Relaxed structures: Cs2SbOF5

In Cs2SbOF5, every Sb atom was replaced by P or Bi. Each began in the structure of Cs2SbOF5, and the atoms and the lattice relaxed within its symmetry.

Cs2SbOF5 (I4mm), relaxed in LDA (CP2K):
{"group": "I4mm", "cell": {"a": 6.183, "c": 9.373}, "sites": [["Cs", "4b", 0, 0.5, 0.0003], ["F", "2a", 0, 0, 0.4504], ["F", "8c", 0.2235, 0.2235, 0.267], ["O", "2a", 0, 0, 0.0428], ["Sb", "2a", 0, 0, 0.2393]]}

Cs2POF5 (I4mm), relaxed in LDA (CP2K):
{"group": "I4mm", "cell": {"a": 5.98, "c": 9.044}, "sites": [["Cs", "4b", 0, 0.5, 0.0059], ["F", "2a", 0, 0, 0.4303], ["F", "8c", 0.1976, 0.1976, 0.2618], ["O", "2a", 0, 0, 0.0722], ["P", "2a", 0, 0, 0.2398]]}

Cs2BiOF5 (I4mm), relaxed in PBEsol (our DFT code) (doubtful: two programs disagree under PBEsol):
{"group": "I4mm", "cell": {"a": 6.467, "c": 9.689}, "sites": [["Bi", "2a", 0, 0, 0.2411], ["Cs", "4b", 0, 0.5, 0.4946], ["F", "2a", 0, 0, 0.4536], ["F", "8c", 0.2252, 0.2252, 0.2691], ["O", "2a", 0, 0, 0.0409]]}

Cs2BiOF5 (I4mm), relaxed in LDA (CP2K):
{"group": "I4mm", "cell": {"a": 6.299, "c": 9.302}, "sites": [["Bi", "2a", 0, 0, 0.2385], ["Cs", "4b", 0, 0.5, 0.4985], ["F", "2a", 0, 0, 0.4608], ["F", "8c", 0.2309, 0.2309, 0.2686], ["O", "2a", 0, 0, 0.0303]]}

Cs2BiOF5 (I4mm), held on the lattice of Cs2SbOF5, relaxed in r2SCAN (our DFT code) (doubtful: two programs disagree under PBEsol):
{"group": "I4mm", "cell": {"a": 6.331, "c": 9.8}, "sites": [["Bi", "2a", 0, 0, 0.2405], ["Cs", "4b", 0, 0.5, 0.4984], ["F", "2a", 0, 0, 0.4497], ["F", "8c", 0.229, 0.229, 0.2677], ["O", "2a", 0, 0, 0.0432]]}

Cs2BiOF5 (I4mm), held on the lattice of Cs2SbOF5, relaxed in PBEsol (our DFT code) (doubtful: two programs disagree under PBEsol):
{"group": "I4mm", "cell": {"a": 6.307, "c": 9.795}, "sites": [["Bi", "2a", 0, 0, 0.2409], ["Cs", "4b", 0, 0.5, 0.496], ["F", "2a", 0, 0, 0.4516], ["F", "8c", 0.2304, 0.2304, 0.2685], ["O", "2a", 0, 0, 0.0428]]}

Cs2BiOF5 (I4mm), held on the lattice of Cs2SbOF5, relaxed in LDA (CP2K):
{"group": "I4mm", "cell": {"a": 6.182, "c": 9.375}, "sites": [["Bi", "2a", 0, 0, 0.2385], ["Cs", "4b", 0, 0.5, 0.4991], ["F", "2a", 0, 0, 0.4594], ["F", "8c", 0.2349, 0.2349, 0.2682], ["O", "2a", 0, 0, 0.032]]}
